Relaxed structures: Li2TaNbO6

In Li2TaNbO6, every Li atom was replaced by H, Na, K or Ag. Each began in the structure of Li2TaNbO6, and the atoms and the lattice relaxed within its symmetry.

H2TaNbO6 (R3), unstable to distortion according to a learned potential, relaxed in r2SCAN:
{"group": "R3", "cell": {"a": 4.652, "c": 14.369}, "sites": [["H", "3a", 0, 0, 0.2542], ["H", "3a", 0, 0, 0.7542], ["Nb", "3a", 0, 0, 0.5132], ["O", "9b", 0.0208, 0.3521, 0.9204], ["O", "9b", 0.021, 0.6684, 0.4202], ["Ta", "3a", 0, 0, 0.0132]]}

H2TaNbO6 (R3), unstable to distortion according to a learned potential, relaxed in HSE06:
{"group": "R3", "cell": {"a": 4.633, "c": 14.371}, "sites": [["H", "3a", 0, 0, 0.2457], ["H", "3a", 0, 0, 0.7461], ["Nb", "3a", 0, 0, 0.4863], ["O", "9b", 0.0011, 0.3143, 0.7466], ["O", "9b", 0.0022, 0.6877, 0.2464], ["Ta", "3a", 0, 0, 0.9864]]}

Na2TaNbO6 (R3), relaxed in HSE06:
{"group": "R3", "cell": {"a": 5.485, "c": 13.684}, "sites": [["Na", "3a", 0, 0, 0.259], ["Na", "3a", 0, 0, 0.7583], ["Nb", "3a", 0, 0, 0.5002], ["O", "9b", 0.1058, 0.3365, 0.0711], ["O", "9b", 0.1067, 0.771, 0.571], ["Ta", "3a", 0, 0, 0.9999]]}

K2TaNbO6 (R3m), relaxed in r2SCAN:
{"group": "R3m", "cell": {"a": 5.66, "c": 13.891}, "sites": [["K", "3a", 0, 0, 0.247], ["K", "3a", 0, 0, 0.7469], ["Nb", "3a", 0, 0, 0.5014], ["O", "9b", 0.0008, 0.5004, 0.2413], ["O", "9b", 0.0013, 0.5006, 0.7411], ["Ta", "3a", 0, 0, 0.0011]]}

K2TaNbO6 (R3m), relaxed in HSE06:
{"group": "R3m", "cell": {"a": 5.653, "c": 13.886}, "sites": [["K", "3a", 0, 0, 0.2473], ["K", "3a", 0, 0, 0.7473], ["Nb", "3a", 0, 0, 0.5023], ["O", "9b", 0.0017, 0.5008, 0.7408], ["O", "9b", 0.0023, 0.5011, 0.2407], ["Ta", "3a", 0, 0, 0.002]]}

Ag2TaNbO6 (R3), relaxed in HSE06:
{"group": "R3", "cell": {"a": 5.536, "c": 13.803}, "sites": [["Ag", "3a", 0, 0, 0.2521], ["Ag", "3a", 0, 0, 0.7514], ["Nb", "3a", 0, 0, 0.4978], ["O", "9b", 0.0004, 0.5529, 0.7595], ["O", "9b", 0.001, 0.4461, 0.2594], ["Ta", "3a", 0, 0, 0.9982]]}
